Crystal record: SrFeRuO6 (P312)

This crystal was built from SrRu2O6 (P-31m) by replacing 50% of the Ru by Fe in an ordered pattern.

How was it computed?
r2SCAN: meta-GGA DFT (VASP), gave the structure
r2SCAN0: hybrid DFT (VASP), at the r2SCAN geometry
PBEsol+U+SOC: plane-wave DFT (VASP; U = 4.3 eV on Fe d), at the r2SCAN geometry

Computing times, on virtual CPUs of a shared AMD EPYC server
Method | k-points | One run
r2SCAN (VASP) | 6×6×5 | not given
PBEsol+U+SOC (VASP) | 6×6×5 | not given
r2SCAN+rVV10 (VASP) | 6×6×5 | not given
MGGAC (VASP) | 6×6×5 | not given
r2SCAN0 (VASP) | 3×3×3 | not given
HSE06 (Quantum ESPRESSO) | 3×3×3 | 25 min on 16 CPUs
PBEsol+DMFT (w2dynamics) | 10×10×8 | not given
One run is the wall time to compute the 9-atom cell from scratch, at fixed geometry with those k-points, plus any analysis of its bands, orbitals and charges, which differs between methods. DMFT's k-points and times are for primitive cells, which can have fewer atoms, and one run covers its bands and all the iterations of its loop.

r2SCAN0 is a global hybrid on r2SCAN. r2SCAN0 typically makes a semiconductor's gap 0.7 eV too wide. The spins were started parallel, and another order may lie lower.

Where are the atoms?
Trigonal, P312 (No. 149), with a = 5.022 Å, c = 5.431 Å
O 6l (0.0129, 0.3799, 0.306)
Sr 1a (0, 0, 0)
Fe 1d (1/3, 2/3, 1/2)
Ru 1f (2/3, 1/3, 1/2)

Sr has 6 O at 2.51 Å; Fe has 6 O at 1.86 Å; Ru has 6 O at 1.94 Å.

What does the calculation predict?
Band gap (eV): r2SCAN gives 0.21, r2SCAN0 gives 2.83, PBEsol+U+SOC gives 0.00
Formation energy (eV/atom): r2SCAN gives −1.696
Spin moment per atom (μB): r2SCAN gives 0.67, r2SCAN0 gives 0.67, PBEsol+U+SOC gives 0.44
Volume per atom (Å³): r2SCAN gives 13.18
Bulk modulus (GPa): r2SCAN gives 112
Shear modulus (GPa): r2SCAN gives 47

The r2SCAN gap is so narrow that the bands may be crossed or inverted. PBEsol in the program Quantum ESPRESSO has no result, as it failed a test of convergence. Dynamical mean-field theory (PBEsol+DMFT in w2dynamics; U = 7.2 eV and J = 0.82 eV on Fe d; U = 4.8 eV and J = 0.62 eV on Ru d; a static U of 8 eV on O p) describes the paramagnet at 600 K. Such results depend on U and J, and a gap is typically 0.6 eV off. The paramagnet is an insulator, whose states are 44% Fe and Ru d just below the gap and 69% just above. It has a gap of about 0.7 eV and unscreened d moments of up to 2.9 μB.

What is known of its stability?
At 0 K, the machine-learned potential PET-OMat-S finds no imaginary vibration in a supercell of 72 atoms. Its r2SCAN energy of mixing from SrRu2O6 and SrFe2O6 in the P-31m structure is −13 meV/atom.